Relaxed structures: SiGe

In SiGe, one Ge atom in 16 (next to 4 Ge) was replaced by P, As or Sn. All runs used one cell of 32 atoms, in which the atoms and the lattice relaxed.

SiGe (R-3m), relaxed in r2SCAN (VASP):
{"group": "R-3m", "cell": {"a": 3.928, "c": 38.433}, "sites": [["Ge", "6c", 0, 0, 0.2207], ["Ge", "6c", 0, 0, 0.4682], ["Si", "6c", 0, 0, 0.0307], ["Si", "6c", 0, 0, 0.2831]]}

SiGe (R-3m), relaxed in PBE (GPAW):
{"group": "R-3m", "cell": {"a": 3.97, "c": 38.863}, "sites": [["Ge", "6c", 0, 0, 0.221], ["Ge", "6c", 0, 0, 0.4681], ["Si", "6c", 0, 0, 0.0306], ["Si", "6c", 0, 0, 0.2835]]}

P substituting for Ge (next to 4 Ge) in SiGe (R-3m), 1 in 16, relaxed in r2SCAN (VASP):
{"group": "R3m", "cell": {"a": 7.85, "c": 38.156}, "sites": [["Ge", "3a", 0, 0, 0.279], ["Ge", "3a", 0, 0, 0.7213], ["Ge", "3a", 0, 0, 0.9693], ["Ge", "9b", 0.0003, 0.5001, 0.7206], ["Ge", "9b", 0.0004, 0.5002, 0.2795], ["Ge", "9b", 0.0005, 0.5003, 0.9678], ["Ge", "9b", 0.1684, 0.3368, 0.3647], ["P", "3a", 0, 0, 0.0325], ["Si", "3a", 0, 0, 0.2164], ["Si", "3a", 0, 0, 0.4683], ["Si", "3a", 0, 0, 0.5308], ["Si", "3a", 0, 0, 0.7838], ["Si", "9b", 0.0006, 0.5003, 0.4693], ["Si", "9b", 0.0024, 0.5012, 0.7836], ["Si", "9b", 0.1669, 0.3337, 0.8642], ["Si", "9b", 0.1672, 0.3345, 0.5498]]}

P substituting for Ge (next to 4 Ge) in SiGe (R-3m), 1 in 16, relaxed in PBEsol (VASP):
{"group": "R3m", "cell": {"a": 7.846, "c": 38.087}, "sites": [["Ge", "3a", 0, 0, 0.2211], ["Ge", "3a", 0, 0, 0.5307], ["Ge", "3a", 0, 0, 0.7787], ["Ge", "9b", 0.0036, 0.5018, 0.4686], ["Ge", "9b", 0.1668, 0.3336, 0.5539], ["Ge", "9b", 0.1669, 0.3338, 0.1127], ["Ge", "9b", 0.1669, 0.3338, 0.8656], ["P", "3a", 0, 0, 0.4674], ["Si", "3a", 0, 0, 0.0318], ["Si", "3a", 0, 0, 0.2837], ["Si", "3a", 0, 0, 0.7161], ["Si", "3a", 0, 0, 0.9692], ["Si", "9b", 0.0004, 0.5002, 0.9691], ["Si", "9b", 0.0011, 0.5006, 0.2836], ["Si", "9b", 0.167, 0.3339, 0.364], ["Si", "9b", 0.168, 0.3359, 0.0496]]}

P substituting for Ge (next to 4 Ge) in SiGe (R-3m), 1 in 16, relaxed in PBE (GPAW):
{"group": "R3m", "cell": {"a": 7.939, "c": 38.574}, "sites": [["Ge", "3a", 0, 0, 0.0309], ["Ge", "3a", 0, 0, 0.2784], ["Ge", "3a", 0, 0, 0.7213], ["Ge", "9b", 0.0038, 0.5019, 0.9685], ["Ge", "9b", 0.1669, 0.3338, 0.3657], ["Ge", "9b", 0.167, 0.334, 0.0541], ["Ge", "9b", 0.1671, 0.3342, 0.6124], ["P", "3a", 0, 0, 0.9674], ["Si", "3a", 0, 0, 0.2158], ["Si", "3a", 0, 0, 0.4694], ["Si", "3a", 0, 0, 0.5316], ["Si", "3a", 0, 0, 0.7841], ["Si", "9b", 0.0005, 0.5002, 0.4692], ["Si", "9b", 0.001, 0.5005, 0.7839], ["Si", "9b", 0.1669, 0.3337, 0.8639], ["Si", "9b", 0.168, 0.336, 0.5493]]}

As substituting for Ge (next to 4 Ge) in SiGe (R-3m), 1 in 16, relaxed in r2SCAN (VASP):
{"group": "R3m", "cell": {"a": 7.869, "c": 38.268}, "sites": [["As", "3a", 0, 0, 0.4677], ["Ge", "3a", 0, 0, 0.2212], ["Ge", "3a", 0, 0, 0.5329], ["Ge", "3a", 0, 0, 0.7786], ["Ge", "9b", 0.0036, 0.5018, 0.4687], ["Ge", "9b", 0.0084, 0.5042, 0.7786], ["Ge", "9b", 0.1671, 0.3342, 0.8656], ["Ge", "9b", 0.1676, 0.3352, 0.5543], ["Si", "3a", 0, 0, 0.031], ["Si", "3a", 0, 0, 0.2837], ["Si", "3a", 0, 0, 0.7161], ["Si", "3a", 0, 0, 0.9691], ["Si", "9b", 0.0004, 0.5002, 0.2838], ["Si", "9b", 0.0005, 0.5002, 0.9691], ["Si", "9b", 0.167, 0.3341, 0.0492], ["Si", "9b", 0.167, 0.3341, 0.364]]}

As substituting for Ge (next to 4 Ge) in SiGe (R-3m), 1 in 16, relaxed in PBEsol (VASP):
{"group": "R3m", "cell": {"a": 7.869, "c": 38.14}, "sites": [["As", "3a", 0, 0, 0.9675], ["Ge", "3a", 0, 0, 0.0329], ["Ge", "3a", 0, 0, 0.2785], ["Ge", "3a", 0, 0, 0.7212], ["Ge", "9b", 0.0038, 0.5019, 0.9686], ["Ge", "9b", 0.0085, 0.5043, 0.2785], ["Ge", "9b", 0.1671, 0.3341, 0.3657], ["Ge", "9b", 0.1676, 0.3353, 0.0544], ["Si", "3a", 0, 0, 0.2159], ["Si", "3a", 0, 0, 0.4691], ["Si", "3a", 0, 0, 0.531], ["Si", "3a", 0, 0, 0.7839], ["Si", "9b", 0.0004, 0.5002, 0.784], ["Si", "9b", 0.0006, 0.5003, 0.4691], ["Si", "9b", 0.1671, 0.3342, 0.5489], ["Si", "9b", 0.1671, 0.3342, 0.864]]}

As substituting for Ge (next to 4 Ge) in SiGe (R-3m), 1 in 16, relaxed in PBE (GPAW):
{"group": "R3m", "cell": {"a": 7.96, "c": 38.651}, "sites": [["As", "3a", 0, 0, 0.5325], ["Ge", "3a", 0, 0, 0.2218], ["Ge", "3a", 0, 0, 0.4669], ["Ge", "3a", 0, 0, 0.7785], ["Ge", "9b", 0.0008, 0.5004, 0.4676], ["Ge", "9b", 0.0022, 0.5011, 0.7787], ["Ge", "9b", 0.1686, 0.3372, 0.8648], ["Ge", "9b", 0.1706, 0.3412, 0.555], ["Si", "3a", 0, 0, 0.0307], ["Si", "3a", 0, 0, 0.2844], ["Si", "3a", 0, 0, 0.7158], ["Si", "3a", 0, 0, 0.9691], ["Si", "9b", 0.0006, 0.5003, 0.9695], ["Si", "9b", 0.0009, 0.5005, 0.2846], ["Si", "9b", 0.1668, 0.3337, 0.0491], ["Si", "9b", 0.167, 0.3339, 0.3641]]}

Sn substituting for Ge (next to 4 Ge) in SiGe (R-3m), 1 in 16, relaxed in r2SCAN (VASP):
{"group": "R3m", "cell": {"a": 7.892, "c": 38.64}, "sites": [["Ge", "3a", 0, 0, 0.0356], ["Ge", "3a", 0, 0, 0.2792], ["Ge", "3a", 0, 0, 0.7207], ["Ge", "9b", 0.0122, 0.5061, 0.2781], ["Ge", "9b", 0.1669, 0.3338, 0.3013], ["Ge", "9b", 0.1669, 0.3339, 0.3651], ["Ge", "9b", 0.1683, 0.3366, 0.0548], ["Si", "3a", 0, 0, 0.2167], ["Si", "3a", 0, 0, 0.4694], ["Si", "3a", 0, 0, 0.5299], ["Si", "3a", 0, 0, 0.7832], ["Si", "9b", 0, 0.5, 0.4693], ["Si", "9b", 0.0022, 0.5011, 0.2162], ["Si", "9b", 0.1667, 0.3334, 0.8639], ["Si", "9b", 0.1675, 0.335, 0.1168], ["Sn", "3a", 0, 0, 0.9689]]}

Sn substituting for Ge (next to 4 Ge) in SiGe (R-3m), 1 in 16, relaxed in PBEsol (VASP):
{"group": "R3m", "cell": {"a": 7.887, "c": 38.585}, "sites": [["Ge", "3a", 0, 0, 0.0357], ["Ge", "3a", 0, 0, 0.2791], ["Ge", "3a", 0, 0, 0.7208], ["Ge", "9b", 0.0123, 0.5062, 0.2781], ["Ge", "9b", 0.1668, 0.3337, 0.3013], ["Ge", "9b", 0.167, 0.334, 0.3651], ["Ge", "9b", 0.1684, 0.3368, 0.0548], ["Si", "3a", 0, 0, 0.2167], ["Si", "3a", 0, 0, 0.4694], ["Si", "3a", 0, 0, 0.5299], ["Si", "3a", 0, 0, 0.7832], ["Si", "9b", 0.0021, 0.501, 0.2161], ["Si", "9b", 0.1667, 0.3334, 0.8026], ["Si", "9b", 0.1667, 0.3334, 0.864], ["Si", "9b", 0.1675, 0.335, 0.1169], ["Sn", "3a", 0, 0, 0.969]]}

Sn substituting for Ge (next to 4 Ge) in SiGe (R-3m), 1 in 16, relaxed in PBE (GPAW):
{"group": "R3m", "cell": {"a": 7.977, "c": 39.068}, "sites": [["Ge", "3a", 0, 0, 0.0356], ["Ge", "3a", 0, 0, 0.2789], ["Ge", "3a", 0, 0, 0.721], ["Ge", "9b", 0.0115, 0.5058, 0.2778], ["Ge", "9b", 0.1669, 0.3338, 0.3012], ["Ge", "9b", 0.167, 0.3339, 0.3652], ["Ge", "9b", 0.1683, 0.3366, 0.055], ["Si", "3a", 0, 0, 0.2164], ["Si", "3a", 0, 0, 0.4695], ["Si", "3a", 0, 0, 0.5298], ["Si", "3a", 0, 0, 0.7835], ["Si", "9b", 0, 0.5, 0.4694], ["Si", "9b", 0.002, 0.501, 0.2159], ["Si", "9b", 0.1667, 0.3334, 0.8638], ["Si", "9b", 0.1675, 0.3349, 0.1172], ["Sn", "3a", 0, 0, 0.9689]]}
